Relaxed structures: Pb4SnSe4Te

Films of Pb4SnSe4Te with (11-20) faces were cut to different thicknesses. Each has the bulk's composition, and bare surfaces. Indices refer to the conventional cell of the ordered crystal (R-3m). The in-plane lattice was held at the bulk's, and all atoms relaxed.

Pb4SnSe4Te (R-3m), relaxed in PBEsol (VASP):
{"group": "R-3m", "cell": {"a": 4.341, "c": 53.18}, "sites": [["Pb", "6c", 0, 0, 0.2038], ["Pb", "6c", 0, 0, 0.3973], ["Se", "6c", 0, 0, 0.0969], ["Se", "6c", 0, 0, 0.3023], ["Sn", "3a", 0, 0, 0], ["Te", "3b", 0, 0, 0.5]]}

The (11-20) surface of Pb4SnSe4Te (R-3m), 4.3 Å film, relaxed in r2SCAN (VASP):
20
Lattice="18.1288 -0.001 0 -1.0663 7.5419 0 0 0 15.1706" pbc="T T F"
Te 9.064 -0.001 6.441
Pb 14.522 0.745 6.534
Pb 2.54 6.796 6.534
Sn -0.533 3.771 6.557
Pb 6.796 2.376 6.653
Pb 10.267 5.165 6.653
Se 12.421 2.984 6.827
Se 4.641 4.557 6.827
Se 1.478 1.483 6.85
Se 15.585 6.058 6.85
Se 5.174 0.786 8.343
Se 16.118 2.287 8.32
Se 0.945 5.254 8.32
Se 11.888 6.755 8.343
Pb 10.8 1.394 8.517
Pb 6.263 6.147 8.517
Sn 0 0 8.613
Pb 3.073 3.025 8.637
Pb 13.989 4.516 8.637
Te 8.531 3.77 8.73

The (11-20) surface of Pb4SnSe4Te (R-3m), 4.3 Å film, relaxed in PBEsol (VASP):
20
Lattice="17.9027 -0.0002 0 -1.0527 7.4454 0 0 0 15.1706" pbc="T T F"
Te 8.951 0 6.366
Pb 14.331 0.728 6.587
Sn -0.526 3.723 6.591
Pb 2.519 6.717 6.587
Pb 6.725 2.328 6.728
Se 12.263 2.956 6.741
Se 4.587 4.489 6.741
Pb 10.125 5.118 6.728
Se 1.46 1.474 6.801
Se 15.39 5.972 6.801
Se 5.114 0.767 8.43
Pb 10.652 1.395 8.443
Se 15.916 2.249 8.37
Se 0.934 5.196 8.37
Pb 6.198 6.05 8.443
Se 11.736 6.679 8.43
Sn 0 0 8.58
Pb 3.045 2.995 8.584
Pb 13.805 4.451 8.584
Te 8.425 3.723 8.805

The (11-20) surface of Pb4SnSe4Te (R-3m), 6.5 Å film, relaxed in r2SCAN (VASP):
30
Lattice="18.1288 -0.001 0 -1.0663 7.5419 0 0 0 17.3413" pbc="T T F"
Te 9.064 -0.001 6.437
Pb 14.337 1.234 6.458
Pb 2.725 6.307 6.458
Se 12.486 3.16 6.555
Se 4.577 4.381 6.555
Sn -0.533 3.771 6.679
Se 1.185 1.408 6.753
Se 15.877 6.133 6.753
Pb 6.732 1.872 6.904
Pb 10.33 5.668 6.904
Sn 0 0 8.671
Se 4.88 0.327 8.671
Pb 10.878 1.706 8.671
Se 16.127 2.35 8.671
Pb 2.98 2.763 8.671
Te 8.531 3.77 8.671
Pb 14.082 4.778 8.671
Se 0.935 5.191 8.671
Pb 6.184 5.835 8.671
Se 12.183 7.214 8.671
Pb 6.732 1.872 10.438
Pb 10.33 5.668 10.438
Se 1.185 1.408 10.588
Se 15.877 6.133 10.588
Sn -0.533 3.771 10.663
Se 12.486 3.16 10.786
Se 4.577 4.381 10.786
Te 9.064 -0.001 10.904
Pb 14.337 1.234 10.883
Pb 2.725 6.307 10.883

The (11-20) surface of Pb4SnSe4Te (R-3m), 6.5 Å film, relaxed in PBEsol (VASP):
30
Lattice="17.9027 -0.0002 0 -1.0527 7.4454 0 0 0 17.3413" pbc="T T F"
Te 8.951 0 6.422
Pb 14.167 1.004 6.599
Pb 6.683 2.101 6.62
Se 12.272 3.02 6.592
Se 4.578 4.425 6.592
Pb 10.167 5.344 6.62
Pb 2.684 6.441 6.599
Sn -0.526 3.723 6.665
Se 1.273 1.377 6.76
Se 15.577 6.068 6.76
Sn 0 0 8.671
Se 5.098 0.669 8.671
Pb 10.677 1.537 8.671
Se 15.936 2.222 8.671
Pb 2.974 2.881 8.671
Te 8.425 3.723 8.671
Pb 13.876 4.564 8.671
Se 0.914 5.223 8.671
Pb 6.173 5.908 8.671
Se 11.752 6.776 8.671
Se 1.273 1.377 10.581
Se 15.577 6.068 10.581
Pb 14.167 1.004 10.743
Pb 6.683 2.101 10.721
Se 12.272 3.02 10.75
Sn -0.526 3.723 10.676
Se 4.578 4.425 10.75
Pb 10.167 5.344 10.721
Pb 2.684 6.441 10.743
Te 8.951 0 10.919

The (11-20) surface of Pb4SnSe4Te (R-3m), 8.7 Å film, relaxed in r2SCAN (VASP):
40
Lattice="18.1288 -0.001 0 -1.0663 7.5419 0 0 0 19.5119" pbc="T T F"
Te 9.064 -0.001 6.229
Pb 14.49 0.729 6.481
Pb 6.726 2.31 6.499
Sn -0.533 3.771 6.525
Pb 10.336 5.231 6.499
Pb 2.572 6.812 6.481
Se 1.474 1.487 6.643
Se 12.444 3.027 6.559
Se 4.618 4.514 6.559
Se 15.589 6.054 6.643
Pb 10.794 1.451 8.317
Se 16.083 2.257 8.287
Se 0.979 5.283 8.287
Pb 6.269 6.09 8.317
Sn 0 0 8.42
Se 5.209 0.779 8.369
Se 11.853 6.762 8.369
Pb 3.08 3.034 8.475
Te 8.531 3.77 8.488
Pb 13.983 4.507 8.475
Te 9.064 -0.001 11.023
Pb 14.516 0.736 11.037
Pb 2.546 6.805 11.037
Se 12.387 2.991 11.142
Sn -0.533 3.771 11.092
Se 4.676 4.549 11.142
Se 1.512 1.513 11.225
Pb 6.802 2.319 11.195
Pb 10.261 5.222 11.195
Se 15.55 6.028 11.225
Se 16.122 2.283 12.869
Se 0.94 5.258 12.869
Sn 0 0 12.987
Se 5.151 0.743 12.952
Pb 10.869 1.46 13.013
Pb 3.105 3.041 13.031
Pb 13.957 4.5 13.031
Pb 6.193 6.081 13.013
Se 11.911 6.798 12.952
Te 8.531 3.77 13.283

The (11-20) surface of Pb4SnSe4Te (R-3m), 8.7 Å film, relaxed in PBEsol (VASP):
40
Lattice="17.9027 -0.0002 0 -1.0527 7.4454 0 0 0 19.5119" pbc="T T F"
Te 8.951 0 6.254
Se 12.283 2.99 6.525
Se 4.567 4.455 6.525
Pb 14.317 0.721 6.647
Se 1.451 1.471 6.645
Pb 6.654 2.261 6.628
Pb 10.196 5.184 6.628
Se 15.399 5.974 6.645
Pb 2.533 6.724 6.647
Sn -0.526 3.723 6.697
Pb 10.667 1.458 8.328
Pb 6.183 5.987 8.328
Sn 0 0 8.466
Se 5.159 0.765 8.538
Se 15.885 2.23 8.496
Pb 3.061 2.994 8.477
Pb 13.789 4.452 8.477
Se 0.965 5.215 8.496
Se 11.691 6.681 8.538
Te 8.425 3.723 8.62
Te 8.951 0 10.892
Pb 14.316 0.729 11.035
Se 1.491 1.492 11.016
Se 12.218 2.958 10.974
Sn -0.526 3.723 11.046
Se 4.633 4.487 10.974
Se 15.359 5.953 11.016
Pb 2.534 6.716 11.035
Pb 6.709 2.264 11.184
Pb 10.141 5.181 11.184
Sn 0 0 12.815
Pb 10.722 1.462 12.884
Se 15.925 2.251 12.867
Pb 3.059 3.001 12.865
Pb 13.791 4.444 12.865
Se 0.925 5.194 12.867
Pb 6.128 5.983 12.884
Se 5.093 0.732 12.987
Se 11.757 6.713 12.987
Te 8.425 3.723 13.258
